Magnetic moments of CaFe2Si4O12 (C2)

The starting structure is Materials Project mp-1171010.

Method
VASP relaxed the atoms and the lattice in PBE+U, with PBE PAW potentials (O, Si, Ca_pv, Fe_pv), a 520 eV cutoff, Gaussian smearing of 0.05 eV, U = 5.3 eV on Fe d and 4×4×5 k-points along the computed cell's own vectors. r2SCAN was run once at that geometry, with no U, from the same starting spins. The spins are collinear and spin–orbit coupling is left out, so no moment has an orbital part. An atom's moment is the part within a sphere round it, so the atoms' moments needn't add up to the cell's. In a test, such moments on V to Ni lay typically 0.2 to 0.4 μB from measured ordered moments. In a test, a search of spin orders like the one below ended with antiparallel spins for three in four known antiferromagnets, and with parallel ones for seven in eight ferromagnets.

Computing times, on virtual CPUs of a shared Intel Xeon server
Method | k-points | Work | Runs | Total CPU time
PBE+U (VASP) | 4×4×5 | 1 cell of 19 atoms, relaxed | 5 | 56 min
r2SCAN (VASP) | 4×4×5 | 1 cell of 19 atoms, fixed geometry | 1 | 29 min
A total includes any relaxation, mostly from another method's geometry, and further runs for band edges, spin states, other properties or references, whose cells and meshes can differ.

The PBE+U formation energy is against the pure elements, each relaxed by the same method but with no U on Fe. It includes the fitted corrections of Wang et al. (2021) that the Materials Project uses: −0.687 eV for each O and −2.256 eV for each Fe. In a test on known compounds, such values lay typically 0.05 eV per atom from measured enthalpies, and over 0.18 in one case of ten. It doesn't show whether the crystal is stable against other compounds.

Structure
The crystal is monoclinic (C2). Its 19-atom cell in POSCAR format:
CaFe2Si4O12
1.0
4.887 -4.465 -0.0119
4.887 4.465 -0.0119
-1.5876 0 5.1052
O Si Ca Fe
12 4 1 2
Direct
0.9554 0.8142 0.1198
0.3905 0.9053 0.4608
0.802 0.97 0.6101
0.3462 0.3533 0.2631
0.0947 0.6095 0.5392
0.1858 0.0446 0.8802
0.6162 0.1141 0.0604
0.8859 0.3838 0.9396
0.3708 0.3373 0.7499
0.6467 0.6538 0.7369
0.03 0.198 0.3899
0.6627 0.6292 0.2501
0.2013 0.3816 0.4865
0.3784 0.2022 0.9782
0.7978 0.6216 0.0218
0.6184 0.7987 0.5135
0.6977 0.3023 0.5
0.9079 0.0921 0
0.1126 0.8874 0.5

Spin moments in μB, in the same order of atoms:
PBE+U: 0.00 −0.11 0.03 0.00 −0.11 0.00 0.08 0.08 0.00 0.00 0.03 0.00 −0.01 0.01 0.01 −0.01 0.00 4.35 −4.34
r2SCAN: 0.00 −0.15 0.04 0.00 −0.15 0.00 0.10 0.10 0.00 0.00 0.04 0.00 −0.01 0.01 0.01 −0.01 0.00 4.20 −4.17

Results
Net spin moment of the 19-atom cell: PBE+U gives 0.00 μB, r2SCAN gives 0.00 μB
Formation energy: PBE+U gives −2.885 eV/atom
Volume: PBE+U gives 11.72 Å³ per atom

In PBE+U the state given has antiparallel spins that cancel, and a gap at the computed k-points. Its spins started with sizes of 5 μB on Fe. The crystal was first relaxed from a start with parallel spins, and one other pattern of signs was then tried at that geometry. That lay 12 meV per atom of Fe below the first state, so it was relaxed in its turn and is the one given. The first had parallel spins, with a net moment of 10.00 μB for this cell. An order that wasn't tried may lie lower. The relaxation kept the symmetry of the atoms and their starting spins. Any distortions of under 0.02 Å were then averaged out.